Relaxed structures: MgAl2TiO6

A uniaxial stress strained MgAl2TiO6 along [0001]. Positive strain is tensile. The atoms and the rest of the lattice relaxed, so that the only stress is the imposed one.

MgAl2TiO6 (R3), -1.2% uniaxial strain along [0001], relaxed in HSE06:
{"group": "R3", "cell": {"a": 4.921, "c": 13.091}, "sites": [["Al", "3a", 0, 0, 0.2135], ["Al", "3a", 0, 0, 0.7104], ["Mg", "3a", 0, 0, 0.9995], ["O", "9b", 0.0294, 0.3476, 0.7823], ["O", "9b", 0.0564, 0.7006, 0.2787], ["Ti", "3a", 0, 0, 0.5043]]}

MgAl2TiO6 (R3), -1.2% uniaxial strain along [0001], relaxed in PBEsol:
{"group": "R3", "cell": {"a": 4.937, "c": 13.101}, "sites": [["Al", "3a", 0, 0, 0.2139], ["Al", "3a", 0, 0, 0.71], ["Mg", "3a", 0, 0, 0.9988], ["O", "9b", 0.0302, 0.348, 0.7825], ["O", "9b", 0.0567, 0.7008, 0.2791], ["Ti", "3a", 0, 0, 0.5032]]}

MgAl2TiO6 (R3), -1.2% uniaxial strain along [0001], relaxed in r2SCAN:
{"group": "R3", "cell": {"a": 4.93, "c": 13.104}, "sites": [["Al", "3a", 0, 0, 0.2139], ["Al", "3a", 0, 0, 0.71], ["Mg", "3a", 0, 0, 0.9997], ["O", "9b", 0.0309, 0.3477, 0.7822], ["O", "9b", 0.0558, 0.7007, 0.2791], ["Ti", "3a", 0, 0, 0.5034]]}

MgAl2TiO6 (R3), -2.4% uniaxial strain along [0001], relaxed in HSE06:
{"group": "R3", "cell": {"a": 4.933, "c": 12.932}, "sites": [["Al", "3a", 0, 0, 0.2137], ["Al", "3a", 0, 0, 0.7109], ["Mg", "3a", 0, 0, 0.9985], ["O", "9b", 0.0303, 0.3478, 0.7824], ["O", "9b", 0.0569, 0.7009, 0.279], ["Ti", "3a", 0, 0, 0.5035]]}

MgAl2TiO6 (R3), -2.4% uniaxial strain along [0001], relaxed in PBEsol:
{"group": "R3", "cell": {"a": 4.949, "c": 12.942}, "sites": [["Al", "3a", 0, 0, 0.2895], ["Al", "3a", 0, 0, 0.7859], ["Mg", "3a", 0, 0, 0.0022], ["O", "9b", 0.0149, 0.3645, 0.5507], ["O", "9b", 0.0227, 0.6322, 0.054], ["Ti", "3a", 0, 0, 0.4976]]}

MgAl2TiO6 (R3), -2.4% uniaxial strain along [0001], relaxed in r2SCAN:
{"group": "R3", "cell": {"a": 4.942, "c": 12.944}, "sites": [["Al", "3a", 0, 0, 0.2895], ["Al", "3a", 0, 0, 0.786], ["Mg", "3a", 0, 0, 0.0014], ["O", "9b", 0.0146, 0.3651, 0.551], ["O", "9b", 0.022, 0.6323, 0.054], ["Ti", "3a", 0, 0, 0.4974]]}

MgAl2TiO6 (R3), -3.6% uniaxial strain along [0001], relaxed in HSE06:
{"group": "R3", "cell": {"a": 4.945, "c": 12.773}, "sites": [["Al", "3a", 0, 0, 0.2886], ["Al", "3a", 0, 0, 0.7862], ["Mg", "3a", 0, 0, 0.0025], ["O", "9b", 0.0147, 0.3645, 0.5507], ["O", "9b", 0.0229, 0.6322, 0.0541], ["Ti", "3a", 0, 0, 0.4974]]}

MgAl2TiO6 (R3), -3.6% uniaxial strain along [0001], relaxed in PBEsol:
{"group": "R3", "cell": {"a": 4.962, "c": 12.783}, "sites": [["Al", "3a", 0, 0, 0.2143], ["Al", "3a", 0, 0, 0.7111], ["Mg", "3a", 0, 0, 0.9967], ["O", "9b", 0.032, 0.3485, 0.7828], ["O", "9b", 0.0576, 0.7013, 0.2796], ["Ti", "3a", 0, 0, 0.5014]]}

MgAl2TiO6 (R3), -3.6% uniaxial strain along [0001], relaxed in r2SCAN:
{"group": "R3", "cell": {"a": 4.954, "c": 12.785}, "sites": [["Al", "3a", 0, 0, 0.2141], ["Al", "3a", 0, 0, 0.711], ["Mg", "3a", 0, 0, 0.9976], ["O", "9b", 0.0327, 0.3481, 0.7826], ["O", "9b", 0.0568, 0.7013, 0.2795], ["Ti", "3a", 0, 0, 0.5017]]}

MgAl2TiO6 (R3), -3.6% uniaxial strain along [0001], other dimensions held, relaxed in HSE06:
{"group": "R3", "cell": {"a": 4.909, "c": 12.773}, "sites": [["Al", "3a", 0, 0, 0.2136], ["Al", "3a", 0, 0, 0.7111], ["Mg", "3a", 0, 0, 0.9979], ["O", "9b", 0.0318, 0.348, 0.7825], ["O", "9b", 0.0566, 0.7009, 0.2793], ["Ti", "3a", 0, 0, 0.5027]]}

MgAl2TiO6 (R3), -3.6% uniaxial strain along [0001], other dimensions held, relaxed in PBEsol:
{"group": "R3", "cell": {"a": 4.925, "c": 12.783}, "sites": [["Al", "3a", 0, 0, 0.2892], ["Al", "3a", 0, 0, 0.786], ["Mg", "3a", 0, 0, 0.0028], ["O", "9b", 0.0151, 0.3661, 0.5506], ["O", "9b", 0.0225, 0.6323, 0.0537], ["Ti", "3a", 0, 0, 0.4985]]}

MgAl2TiO6 (R3), -3.6% uniaxial strain along [0001], other dimensions held, relaxed in r2SCAN:
{"group": "R3", "cell": {"a": 4.918, "c": 12.785}, "sites": [["Al", "3a", 0, 0, 0.2139], ["Al", "3a", 0, 0, 0.7107], ["Mg", "3a", 0, 0, 0.998], ["O", "9b", 0.0333, 0.3481, 0.7825], ["O", "9b", 0.056, 0.701, 0.2796], ["Ti", "3a", 0, 0, 0.5017]]}
